Al6As5Sb (C222)

The starting structure is that of AlAs (F-43m), with 1/6 of the As replaced by Sb in one ordered arrangement.

Method
The geometry is from r2SCAN (VASP, 450 eV cutoff) under symmetry constraints. Single-point runs followed with the hybrid HSE06 (VASP).

Computing times, on virtual CPUs of a shared Intel Xeon server
Method | k-points | One run
r2SCAN (VASP) | 4×4×4 | 3.9 min on 2 CPUs
mBJ (VASP) | 4×4×4 | 2.7 min on 1 CPU
TASK (VASP) | 4×4×4 | 2.8 min on 1 CPU
B3LYP (VASP) | 3×3×2 | 5.7 min on 2 CPUs
HSE06 (VASP) | 3×3×2 | 5 min on 2 CPUs
One run is the wall time to compute the 12-atom cell from scratch, at fixed geometry with those k-points, plus any analysis of its bands, orbitals and charges, which differs between methods.

Spin-orbit coupling is left out of the properties listed below, though the crystal holds Sb. For the thermal conductivity, force constants were fitted to randomly displaced supercells, with k-meshes of their own, for the phonons' Boltzmann equation with three-phonon, four-phonon and isotope scattering. The crystal is perfect, ordered and at its 0 K volume, and conduction and scattering by electrons are left out. With r2SCAN or PBEsol, half of about 90 measured crystals came within a fifth and nine in ten within a factor of 2, not counting the softest and most anharmonic, for which no value is given. Where no program gave Born charges under r2SCAN, PBEsol's were used, which in eleven tests changed a value by up to 4%. A random alloy can conduct several times less than an ordered one, and tens of times less if its masses differ widely. A learned potential lacks long-range dipole forces, and is typically 10 to 25% from DFT.

Properties
Method | Band gap (eV) | Formation energy (eV/atom) | Volume per atom (Å³) | Mean lattice thermal conductivity at 300 K (W/(m K))
r2SCAN | 1.55 | −0.551 | 23.89 | 50.5
HSE06 | 1.84 | n/a | n/a | n/a

In r2SCAN the gap is direct; the valence edge is mainly As p and Sb p; the conduction edge is mainly As s and Al p. The machine-learned potential PET-OMAD-S+D3(BJ) disagrees on the formation energy, giving −0.290 eV/atom. PBEsol in the program VASP disagrees on the formation energy, giving −0.365 eV/atom.

Stability
At 0 K, r2SCAN finds no imaginary vibration at the zone centre.

Structure
data_Al6As5Sb
_symmetry_space_group_name_H-M 'C222'
_symmetry_Int_Tables_number 21
_cell_length_a 5.763
_cell_length_b 17.265
_cell_length_c 5.763
_cell_angle_alpha 90
_cell_angle_beta 90
_cell_angle_gamma 90
loop_
_atom_site_label
_atom_site_fract_x
_atom_site_fract_y
_atom_site_fract_z
Al1 0.2395 0.0877 0.7377
Al2 0.25 0.25 0.2442
As1 0 0.33 0.5
As2 0 0.1679 0
As3 0 0 0.5
Sb1 0 0.5 0